Ti3WCu4 (I4mm)

Ti3WCu4 was built from TiCu (P4/nmm) by replacing 25% of the Ti by W in an ordered pattern.

We optimised the atoms and lattice with plane-wave PBE in VASP, keeping the symmetry. For comparison we relaxed it with the machine-learned potential PET-MAD-S 1.6.

Computing times, on virtual CPUs of a shared server
Method | k-points | One run
PBE (VASP) | 9×9×9 | 3 min on 4 CPUs
PET-MAD-S 1.6 | n/a | under 1 s on 1 CPU
One run is the wall time to compute the 8-atom cell from scratch, at fixed geometry with those k-points, plus any analysis of its bands, orbitals and charges, which differs between methods.

The density of states is a broadened average over interpolated bands, and can be 20% or more from the value at the Fermi level itself.

The crystal is tetragonal, I4mm (No. 107), with a = 4.431 Å, c = 11.650 Å. Its sites are W 2a (0, 0, 0.4343); Ti 2a (0, 0, 0.9231), 4b (0, 1/2, 0.0708); Cu 2a (0, 0, 0.6938), 2a (0, 0, 0.1968), 4b (0, 1/2, 0.3052).

Formation energy (eV/atom): PBE gives −0.019, PET-MAD-S 1.6 gives −0.037
Volume per atom (Å³): PBE gives 14.29, PET-MAD-S 1.6 gives 13.96
Bulk modulus (GPa): PET-MAD-S 1.6 gives 151
Density of states within 0.4 eV of E_F (states/eV per atom): PBE gives 0.71

It has no band gap in PBE.

At 0 K, PET-MAD-S 1.6 finds no imaginary vibration in a supercell of 64 atoms.